Computed properties of RuAlC (P21/m)

RuAlC was built from RuB2 (Pmmn) by making a 2 + 2 superlattice of B and C (100) planes, then replacing B by Al.

How was it computed?
Structure relaxed by r2SCAN in the program VASP. Also run on that structure: RPA@r2SCAN (VASP). Relaxed separately: PBEsol (GPAW).

Computing times, on virtual CPUs of a shared Intel Xeon server
Method | k-points | One run
r2SCAN (VASP) | 7×7×5 | not given
r2SCAN (GPAW) | 7×7×5 | 3.7 min on 8 CPUs
PBEsol (GPAW) | 7×7×5 | 2.3 min on 4 CPUs
mBEEF (VASP) | 7×7×5 | not given
RPA@r2SCAN (VASP) | n/a | not given
PBEsol+DMFT (w2dynamics) | 8×8×6 | not given
One run is the wall time to compute the 12-atom cell from scratch, at fixed geometry with those k-points, plus any analysis of its bands, orbitals and charges, which differs between methods. The RPA's time for a cell covers about twenty starts of its program, on the primitive cell and several k-meshes, which count as one run. DMFT's k-points and times are for primitive cells, which can have fewer atoms, and one run covers its bands and all the iterations of its loop.

An atom moved by 1.0 Å as the cell relaxed, so its bonds may not be those that it was built with. The cell's proportions changed by 57% as it relaxed. The formation energy's elemental references include diamond-cubic C. The RPA's numerical error is about 5 meV per atom in a crystal with a clear gap and 15 in one without, or at times three times that, so it doesn't resolve smaller differences. The density of states is a broadened average over interpolated bands, and can be 20% or more from the value at the Fermi level itself.

What does the calculation predict?
Property | r2SCAN | PBEsol | RPA@r2SCAN
Formation energy (eV/atom) | 0.319 | 0.361 | 0.384
Volume per atom (Å³) | 12.20 | 12.06 | n/a
Density of states within 0.4 eV of E_F (states/eV per atom) | 0.32 | 0.36 | n/a

It has no band gap in r2SCAN, and the states at the Fermi level are mainly Ru d. The machine-learned potential MACE-MPA-0 has no result, as it relaxes the crystal to another structure. Dynamical mean-field theory (PBEsol+DMFT in w2dynamics; U = 4.7 eV and J = 0.62 eV on Ru d) describes the paramagnet at 600 K. Such results depend on U and J. The paramagnet is a Fermi liquid. It has a mass enhancement of 1.2 and no large unscreened d moment.

What is known of its stability?
In r2SCAN it is unstable against its elements.

Where are the atoms?
data_RuAlC
_symmetry_space_group_name_H-M 'P21/m'
_symmetry_Int_Tables_number 11
_cell_length_a 4.453
_cell_length_b 4.791
_cell_length_c 7.204
_cell_angle_alpha 90
_cell_angle_beta 107.77
_cell_angle_gamma 90
loop_
_atom_site_label
_atom_site_fract_x
_atom_site_fract_y
_atom_site_fract_z
C1 0.0274 0.0993 0.7047
Al1 0.4463 0.0003 0.1911
Ru1 0.2097 0.25 0.4878
Ru2 0.9116 0.25 0.1135